Computed properties of BaSrTe2O8 (P-3m1)

This crystal was derived from BaSrS2O8 (P-3m1) by replacing S by Te.

Method
VASP relaxed the cell in r2SCAN, with PBE PAW potentials (O, Sr_sv, Te, Ba_sv_GW), a 520 eV cutoff, Gaussian smearing of 0.02 eV. A copy was also relaxed with the hybrid HSE06 (VASP) and PBEsol (VASP).

Computing times, on virtual CPUs of a shared Intel Xeon server
Method | k-points | One run
r2SCAN (VASP) | 5×5×3 | not given
PBEsol (VASP) | 5×5×3 | not given
SCAN (GPAW) | 5×5×3 | 15 min on 2 CPUs
LMBJ (VASP) | 5×5×3 | not given
DD-r2SCANH (VASP) | 3×3×2 | not given
HSE06 (VASP) | 3×3×2 | not given
One run is the wall time to compute the 12-atom cell from scratch, at fixed geometry with those k-points, plus any analysis of its bands, orbitals and charges, which differs between methods. One run of DD-r2SCANH (VASP) leaves out the run for its permittivity. Semilocal runs correct the energies, forces and stresses of HSE06 (VASP) for a coarse k-mesh, and a single run's time leaves them out.

A machine-learned potential finds that this structure, once disturbed, distorts and gains at least 6 meV per atom. Spin-orbit coupling is left out of the properties listed below, though the crystal holds Te. The HSE06 k-mesh is coarse, which can put its gap about 0.05 eV off.

Structure
Trigonal, P-3m1 (No. 164), with a = 5.985 Å, c = 7.952 Å
O 2d (2/3, 1/3, 0.024), 6i (0.1672, 0.3344, 0.278)
Te 2d (1/3, 2/3, 0.204)
Sr 1b (0, 0, 1/2)
Ba 1a (0, 0, 0)

Properties
Property | Method and value
Band gap (eV) | r2SCAN gives 3.45, HSE06 gives 4.75, PBEsol gives 2.59
Formation energy (eV/atom) | r2SCAN gives −1.842, HSE06 gives −1.718, PBEsol gives −1.712
Volume per atom (Å³) | r2SCAN gives 20.56, HSE06 gives 20.67, PBEsol gives 20.34
Bulk modulus (GPa) | r2SCAN gives 47, PBEsol gives 46
Harmonic-mean electron mass (m_e) | r2SCAN gives 0.540, HSE06 gives 0.516, PBEsol gives 0.510
Shear modulus (GPa) | r2SCAN gives 12, PBEsol gives 10

In r2SCAN the gap is direct; the valence edge is mainly O p; the conduction edge is mainly O p and Te s. The hybrid DD-r2SCANH in the program VASP disagrees on the band gap, giving 6.76 eV. LMBJ in the program VASP disagrees on the harmonic-mean electron mass, giving 0.713 m_e.

Stability
At 0 K, PBEsol finds it unstable, with imaginary vibration at the zone centre (down to 64i cm⁻¹).